Relaxed structures: CaMg5Sn6

Films of CaMg5Sn6 with (010) faces were cut to different thicknesses. Each has the bulk's composition, and bare surfaces. Indices refer to the conventional cell of the ordered crystal (C2/m). On the tetragonal axes of the simpler crystal in which Mg and Ca aren't told apart, (010) is of the type {110}. The in-plane lattice was held at the bulk's, and all atoms relaxed.

CaMg5Sn6 (C2/m), relaxed in PBEsol:
{"group": "C2/m", "cell": {"a": 9.721, "b": 14.404, "c": 4.6, "beta": 117.61}, "sites": [["Ca", "2a", 0, 0, 0], ["Mg", "2d", 0, 0.5, 0.5], ["Mg", "4g", 0, 0.3349, 0], ["Mg", "4h", 0, 0.1726, 0.5], ["Sn", "4i", 0.2395, 0.5, 0.2415], ["Sn", "8j", 0.2462, 0.3316, 0.7464]]}

The (010) surface of CaMg5Sn6 (C2/m), 7.2 Å film, relaxed in r2SCAN:
12
Lattice="8.6686 -0.0519 0 -0.0423 4.6167 0 0 0 17.899" pbc="T T F"
Mg 0 0 6.536
Mg 4.334 -0.026 6.527
Sn 2.046 2.315 6.482
Sn 6.58 2.25 6.482
Sn 6.575 -0.03 8.949
Mg -0.021 2.308 8.949
Ca 4.313 2.282 8.949
Sn 2.052 4.595 8.949
Mg 0 0 11.363
Mg 4.334 -0.026 11.372
Sn 2.046 2.315 11.417
Sn 6.58 2.25 11.417

The (010) surface of CaMg5Sn6 (C2/m), 7.2 Å film, relaxed in PBEsol:
12
Lattice="8.6121 -0.0337 0 -0.0324 4.6002 0 0 0 17.899" pbc="T T F"
Mg 0 0 6.523
Mg 4.306 -0.017 6.538
Sn 2.036 2.303 6.508
Sn 6.544 2.263 6.508
Sn 6.527 -0.019 8.949
Mg -0.016 2.3 8.949
Ca 4.29 2.283 8.949
Sn 2.052 4.586 8.949
Mg 0 0 11.376
Mg 4.306 -0.017 11.361
Sn 2.036 2.303 11.391
Sn 6.544 2.263 11.391

The (010) surface of CaMg5Sn6 (C2/m), 14.3 Å film, relaxed in r2SCAN:
24
Lattice="8.6686 -0.0519 0 -0.0423 4.6167 0 0 0 25.0493" pbc="T T F"
Mg 0 0 6.478
Sn 2.099 2.283 6.519
Sn 6.527 2.282 6.519
Mg 4.334 -0.026 6.556
Sn 6.584 -0.029 8.772
Sn 2.042 4.594 8.772
Mg -0.021 2.308 8.884
Ca 4.313 2.282 9.005
Mg 0 0 11.197
Sn 2.13 2.293 11.423
Sn 6.496 2.272 11.423
Mg 4.334 -0.026 11.463
Sn 2.183 -0.011 13.626
Mg -0.021 2.308 13.587
Sn 6.443 4.575 13.626
Mg 4.313 2.282 13.852
Ca 0 0 16.044
Mg 4.334 -0.026 16.165
Sn 2.228 2.305 16.278
Sn 6.398 2.26 16.278
Sn 2.214 0 18.531
Mg -0.021 2.308 18.493
Sn 6.412 4.565 18.531
Mg 4.313 2.282 18.572

The (010) surface of CaMg5Sn6 (C2/m), 14.3 Å film, relaxed in PBEsol:
24
Lattice="8.6121 -0.0337 0 -0.0324 4.6002 0 0 0 25.0493" pbc="T T F"
Mg 0 0 6.524
Mg 4.306 -0.017 6.591
Sn 2.085 2.282 6.6
Sn 6.495 2.285 6.6
Sn 6.539 -0.019 8.849
Sn 2.041 4.586 8.849
Mg -0.016 2.3 8.943
Ca 4.29 2.283 9.022
Mg 0 0 11.242
Mg 4.306 -0.017 11.429
Sn 2.116 2.288 11.422
Sn 6.464 2.278 11.422
Sn 2.174 -0.005 13.627
Mg -0.016 2.3 13.621
Sn 6.406 4.572 13.627
Mg 4.29 2.283 13.808
Ca 0 0 16.027
Mg 4.306 -0.017 16.107
Sn 2.217 2.298 16.2
Sn 6.363 2.269 16.2
Sn 2.205 0.001 18.45
Sn 6.375 4.565 18.45
Mg -0.016 2.3 18.458
Mg 4.29 2.283 18.525

The (010) surface of CaMg5Sn6 (C2/m), 21.5 Å film, relaxed in r2SCAN:
36
Lattice="8.6686 -0.0519 0 -0.0423 4.6167 0 0 0 32.1996" pbc="T T F"
Mg 0 0 6.426
Mg 4.334 -0.026 6.496
Sn 2.097 2.302 6.456
Sn 6.53 2.263 6.456
Sn 6.58 -0.033 8.745
Sn 2.046 4.597 8.745
Mg -0.021 2.308 8.821
Ca 4.313 2.282 8.953
Mg 0 0 11.164
Sn 2.097 2.304 11.338
Sn 6.53 2.261 11.338
Mg 4.334 -0.026 11.419
Sn 2.178 -0.008 13.646
Mg -0.021 2.308 13.564
Sn 6.448 4.573 13.646
Mg 4.313 2.282 13.714
Ca 0 0 16.1
Mg 4.334 -0.026 16.1
Sn 2.26 2.31 16.1
Sn 6.366 2.255 16.1
Mg 4.313 2.282 18.485
Sn 2.178 -0.008 18.554
Mg -0.021 2.308 18.635
Sn 6.448 4.573 18.554
Mg 4.334 -0.026 20.78
Sn 2.097 2.304 20.862
Sn 6.53 2.261 20.862
Mg 0 0 21.036
Ca 4.313 2.282 23.246
Mg -0.021 2.308 23.378
Sn 6.58 -0.033 23.455
Sn 2.046 4.597 23.455
Mg 4.334 -0.026 25.703
Sn 2.097 2.302 25.744
Sn 6.53 2.263 25.744
Mg 0 0 25.774

The (010) surface of CaMg5Sn6 (C2/m), 21.5 Å film, relaxed in PBEsol:
36
Lattice="8.6121 -0.0337 0 -0.0324 4.6002 0 0 0 32.1996" pbc="T T F"
Mg 0 0 6.486
Mg 4.306 -0.017 6.546
Sn 2.084 2.295 6.55
Sn 6.496 2.271 6.55
Sn 6.534 -0.021 8.841
Sn 2.045 4.588 8.841
Mg -0.016 2.3 8.9
Ca 4.29 2.283 8.995
Mg 0 0 11.229
Mg 4.306 -0.017 11.414
Sn 2.087 2.297 11.373
Sn 6.493 2.27 11.373
Mg -0.016 2.3 13.623
Sn 2.166 -0.005 13.669
Mg 4.29 2.283 13.719
Sn 6.414 4.572 13.669
Ca 0 0 16.1
Mg 4.306 -0.017 16.1
Sn 2.244 2.3 16.1
Sn 6.336 2.266 16.1
Sn 2.166 -0.005 18.531
Mg 4.29 2.283 18.481
Sn 6.414 4.572 18.531
Mg -0.016 2.3 18.576
Mg 4.306 -0.017 20.786
Sn 2.087 2.297 20.827
Sn 6.493 2.27 20.827
Mg 0 0 20.971
Ca 4.29 2.283 23.205
Mg -0.016 2.3 23.3
Sn 6.534 -0.021 23.359
Sn 2.045 4.588 23.359
Sn 2.084 2.295 25.649
Sn 6.496 2.271 25.649
Mg 0 0 25.713
Mg 4.306 -0.017 25.654
